Relaxed structures: HfSnO4

A uniaxial stress strained HfSnO4 along [010]. Positive strain is tensile. Indices refer to the conventional cell of the ordered crystal (Cmmm). On the tetragonal axes of the simpler crystal in which Sn and Hf aren't told apart, [010] is of the type <110>. The atoms and the rest of the lattice relaxed, so that the only stress is the imposed one.

HfSnO4 (Cmmm), -2% uniaxial strain along [010], relaxed in PBEsol (VASP):
{"group": "Cmmm", "cell": {"a": 6.688, "b": 6.76, "c": 3.217}, "sites": [["Hf", "2b", 0, 0.5, 0], ["O", "4g", 0.1942, 0, 0], ["O", "4j", 0, 0.3061, 0.5], ["Sn", "2d", 0, 0, 0.5]]}

HfSnO4 (Cmmm), -1% uniaxial strain along [010], relaxed in PBEsol (VASP):
{"group": "Cmmm", "cell": {"a": 6.757, "b": 6.767, "c": 3.205}, "sites": [["Hf", "2b", 0, 0.5, 0], ["O", "4g", 0.1948, 0, 0], ["O", "4j", 0, 0.3061, 0.5], ["Sn", "2d", 0, 0, 0.5]]}

HfSnO4 (Cmmm), +1% uniaxial strain along [010], relaxed in PBEsol (VASP):
{"group": "Cmmm", "cell": {"a": 6.78, "b": 6.893, "c": 3.185}, "sites": [["Hf", "2b", 0, 0.5, 0], ["O", "4h", 0.194, 0.5, 0.5], ["O", "4i", 0, 0.1956, 0], ["Sn", "2d", 0, 0, 0.5]]}

HfSnO4 (Cmmm), +2% uniaxial strain along [010], relaxed in PBEsol (VASP):
{"group": "Cmmm", "cell": {"a": 6.786, "b": 6.961, "c": 3.176}, "sites": [["Hf", "2b", 0, 0.5, 0], ["O", "4h", 0.194, 0.5, 0.5], ["O", "4i", 0, 0.1959, 0], ["Sn", "2d", 0, 0, 0.5]]}

HfSnO4 (Cmmm), +2% uniaxial strain along [010], other dimensions held, relaxed in PBEsol (VASP):
{"group": "Cmmm", "cell": {"a": 6.774, "b": 6.961, "c": 3.195}, "sites": [["Hf", "2b", 0, 0.5, 0], ["O", "4h", 0.1936, 0.5, 0.5], ["O", "4i", 0, 0.1957, 0], ["Sn", "2d", 0, 0, 0.5]]}
